Relaxed structures: Ga3BN2P2

Hydrostatic pressure was applied to Ga3BN2P2. The atoms and the lattice relaxed at each pressure.

Ga3BN2P2 (P3m1), unstable to distortion according to a learned potential, relaxed in PBEsol (VASP):
{"group": "P3m1", "cell": {"a": 3.377, "c": 11.34}, "sites": [["B", "1b", "1/3", "2/3", 0.9942], ["Ga", "1b", "1/3", "2/3", 0.481], ["Ga", "1c", "2/3", "1/3", 0.2578], ["Ga", "1c", "2/3", "1/3", 0.7836], ["N", "1c", "2/3", "1/3", 0.4288], ["N", "1c", "2/3", "1/3", 0.9534], ["P", "1b", "1/3", "2/3", 0.1642], ["P", "1b", "1/3", "2/3", 0.687]]}

Ga3BN2P2 (P3m1), at 3 GPa, relaxed in r2SCAN (our DFT code):
{"group": "P3m1", "cell": {"a": 3.37, "c": 11.267}, "sites": [["B", "1b", "1/3", "2/3", 0.9949], ["Ga", "1b", "1/3", "2/3", 0.4812], ["Ga", "1c", "2/3", "1/3", 0.2576], ["Ga", "1c", "2/3", "1/3", 0.7826], ["N", "1c", "2/3", "1/3", 0.429], ["N", "1c", "2/3", "1/3", 0.9527], ["P", "1b", "1/3", "2/3", 0.165], ["P", "1b", "1/3", "2/3", 0.6869]]}

Ga3BN2P2 (P3m1), at 3 GPa, relaxed in PBEsol (VASP):
{"group": "P3m1", "cell": {"a": 3.343, "c": 11.29}, "sites": [["B", "1b", "1/3", "2/3", 0.9936], ["Ga", "1b", "1/3", "2/3", 0.4813], ["Ga", "1c", "2/3", "1/3", 0.2584], ["Ga", "1c", "2/3", "1/3", 0.784], ["N", "1c", "2/3", "1/3", 0.4291], ["N", "1c", "2/3", "1/3", 0.9537], ["P", "1b", "1/3", "2/3", 0.1635], ["P", "1b", "1/3", "2/3", 0.6864]]}

Ga3BN2P2 (P3m1), at 6 GPa, relaxed in r2SCAN (our DFT code):
{"group": "P3m1", "cell": {"a": 3.34, "c": 11.22}, "sites": [["B", "1b", "1/3", "2/3", 0.9944], ["Ga", "1b", "1/3", "2/3", 0.4814], ["Ga", "1c", "2/3", "1/3", 0.2581], ["Ga", "1c", "2/3", "1/3", 0.783], ["N", "1c", "2/3", "1/3", 0.4292], ["N", "1c", "2/3", "1/3", 0.953], ["P", "1b", "1/3", "2/3", 0.1645], ["P", "1b", "1/3", "2/3", 0.6864]]}

Ga3BN2P2 (P3m1), at 6 GPa, relaxed in PBEsol (VASP):
{"group": "P3m1", "cell": {"a": 3.31, "c": 11.251}, "sites": [["B", "1b", "1/3", "2/3", 0.993], ["Ga", "1b", "1/3", "2/3", 0.4816], ["Ga", "1c", "2/3", "1/3", 0.259], ["Ga", "1c", "2/3", "1/3", 0.7844], ["N", "1c", "2/3", "1/3", 0.4294], ["N", "1c", "2/3", "1/3", 0.954], ["P", "1b", "1/3", "2/3", 0.1628], ["P", "1b", "1/3", "2/3", 0.6858]]}

Ga3BN2P2 (P3m1), at 9 GPa, relaxed in r2SCAN (our DFT code):
{"group": "P3m1", "cell": {"a": 3.312, "c": 11.178}, "sites": [["B", "1b", "1/3", "2/3", 0.994], ["Ga", "1b", "1/3", "2/3", 0.4815], ["Ga", "1c", "2/3", "1/3", 0.2585], ["Ga", "1c", "2/3", "1/3", 0.7834], ["N", "1c", "2/3", "1/3", 0.4294], ["N", "1c", "2/3", "1/3", 0.9533], ["P", "1b", "1/3", "2/3", 0.164], ["P", "1b", "1/3", "2/3", 0.6859]]}

Ga3BN2P2 (P3m1), at 9 GPa, relaxed in PBEsol (VASP):
{"group": "P3m1", "cell": {"a": 3.278, "c": 11.223}, "sites": [["B", "1b", "1/3", "2/3", 0.9924], ["Ga", "1b", "1/3", "2/3", 0.4819], ["Ga", "1c", "2/3", "1/3", 0.2597], ["Ga", "1c", "2/3", "1/3", 0.785], ["N", "1c", "2/3", "1/3", 0.4295], ["N", "1c", "2/3", "1/3", 0.9543], ["P", "1b", "1/3", "2/3", 0.162], ["P", "1b", "1/3", "2/3", 0.6851]]}

Ga3BN2P2 (P3m1), at 12 GPa, relaxed in r2SCAN (our DFT code):
{"group": "P3m1", "cell": {"a": 3.287, "c": 11.14}, "sites": [["B", "1b", "1/3", "2/3", 0.9936], ["Ga", "1b", "1/3", "2/3", 0.4817], ["Ga", "1c", "2/3", "1/3", 0.2589], ["Ga", "1c", "2/3", "1/3", 0.7837], ["N", "1c", "2/3", "1/3", 0.4296], ["N", "1c", "2/3", "1/3", 0.9535], ["P", "1b", "1/3", "2/3", 0.1635], ["P", "1b", "1/3", "2/3", 0.6855]]}

Ga3BN2P2 (P3m1), at 12 GPa, relaxed in PBEsol (VASP):
{"group": "P3m1", "cell": {"a": 3.248, "c": 11.201}, "sites": [["B", "1b", "1/3", "2/3", 0.9918], ["Ga", "1b", "1/3", "2/3", 0.4824], ["Ga", "1c", "2/3", "1/3", 0.2604], ["Ga", "1c", "2/3", "1/3", 0.7856], ["N", "1c", "2/3", "1/3", 0.4297], ["N", "1c", "2/3", "1/3", 0.9546], ["P", "1b", "1/3", "2/3", 0.1611], ["P", "1b", "1/3", "2/3", 0.6845]]}
